Relaxed structures: MgZn2O3

The Mg and Zn atoms of MgZn2O3 were arranged in different patterns on the sites that they share. All patterns used one cell of 12 atoms with 6 of these sites, and the atoms and the lattice relaxed.

MgZn2O3 (Cm), Cm order with 39% unlike pairs, relaxed in PBE (VASP):
{"group": "Cm", "cell": {"a": 10.846, "b": 3.276, "c": 9.195, "beta": 115.21}, "sites": [["Mg", "2a", 0.1689, 0.5, 0.3355], ["Mg", "2a", 0.3346, 0, 0.1669], ["O", "2a", 0.0015, 0.5, 0.1292], ["O", "2a", 0.1668, 0, 0.4558], ["O", "2a", 0.168, 0, 0.9603], ["O", "2a", 0.3311, 0.5, 0.2879], ["O", "2a", 0.3333, 0.5, 0.7928], ["O", "2a", 0.4989, 0, 0.6233], ["Zn", "2a", 0.0009, 0, 0.0019], ["Zn", "2a", 0.1648, 0.5, 0.8329], ["Zn", "2a", 0.3321, 0, 0.6667], ["Zn", "2a", 0.4992, 0.5, 0.4969]]}

MgZn2O3 (Cm), Cm order with 44% unlike pairs, relaxed in PBE (VASP):
{"group": "Cm", "cell": {"a": 10.813, "b": 3.275, "c": 9.216, "beta": 115.1}, "sites": [["Mg", "2a", 0.0007, 0, 0.005], ["Mg", "2a", 0.168, 0.5, 0.3388], ["O", "2a", 0.001, 0.5, 0.629], ["O", "2a", 0.0045, 0.5, 0.1291], ["O", "2a", 0.1668, 0, 0.9635], ["O", "2a", 0.1679, 0, 0.4596], ["O", "2a", 0.3333, 0.5, 0.2956], ["O", "2a", 0.336, 0.5, 0.7976], ["Zn", "2a", 0.0017, 0, 0.5035], ["Zn", "2a", 0.1682, 0.5, 0.8381], ["Zn", "2a", 0.3323, 0, 0.67], ["Zn", "2a", 0.3372, 0, 0.1704]]}
